Trigonal ScInGa2S6 from first principles

This crystal was derived from ScInGa2O6 (P-3m1; itself made from InGaO3 by substitution) by replacing O by S.

r2SCAN: meta-GGA DFT (our DFT code), gave the structure
HSE06: hybrid DFT (VASP), at the r2SCAN geometry
PBE: plane-wave DFT (VASP), relaxed for itself

Computing times, on virtual CPUs of a shared Intel Xeon (Granite Rapids) server
Method | k-points | One run
r2SCAN (our DFT code) | 9×9×2 | 63 s on 1 CPU
r2SCAN (VASP) | 9×9×2 | not given
PBE (VASP) | 9×9×2 | not given
revTPSS (VASP) | 9×9×2 | not given
HSE06 (VASP) | 5×5×1 | not given
One run is the wall time to compute the 10-atom cell from scratch, at fixed geometry with those k-points, plus any analysis of its bands, orbitals and charges, which differs between methods.

A machine-learned potential finds that this structure, once disturbed, distorts and gains at least 97 meV per atom. The formation energy's elemental references include the S8 molecule. A review of the runs doubts the band gap from LDA (GPAW), revTPSS (VASP) and HSE06 (VASP), as the result may owe much to the strain of another method's geometry.

data_ScInGa2S6
_symmetry_space_group_name_H-M 'P-3m1'
_symmetry_Int_Tables_number 164
_cell_length_a 3.954
_cell_length_b 3.954
_cell_length_c 15.448
_cell_angle_alpha 90
_cell_angle_beta 90
_cell_angle_gamma 120
loop_
_atom_site_label
_atom_site_fract_x
_atom_site_fract_y
_atom_site_fract_z
S1 0.3333 0.6667 0.4116
S2 0.3333 0.6667 0.0847
S3 0 0 0.2452
Sc1 0 0 0
Ga1 0.3333 0.6667 0.2491
In1 0 0 0.5

Property | Method and value
Band gap (eV) | r2SCAN gives 0.37, HSE06 gives 0.93, PBE gives 0.33
Formation energy (eV/atom) | r2SCAN gives −1.013, PBE gives −0.789
Volume per atom (Å³) | r2SCAN gives 20.92, PBE gives 21.46
Harmonic-mean electron mass (m_e) | r2SCAN gives 0.125, PBE gives 0.181
Harmonic-mean hole mass (m_e) | r2SCAN gives 0.19, PBE gives 0.39

In r2SCAN the gap is direct; the valence edge is mainly S p; the conduction edge is mainly Ga s and S s. LDA in the program GPAW disagrees on the band gap, giving 0.00 eV.

At 0 K, PBE finds it unstable, with imaginary vibration at the zone centre (down to 84i cm⁻¹).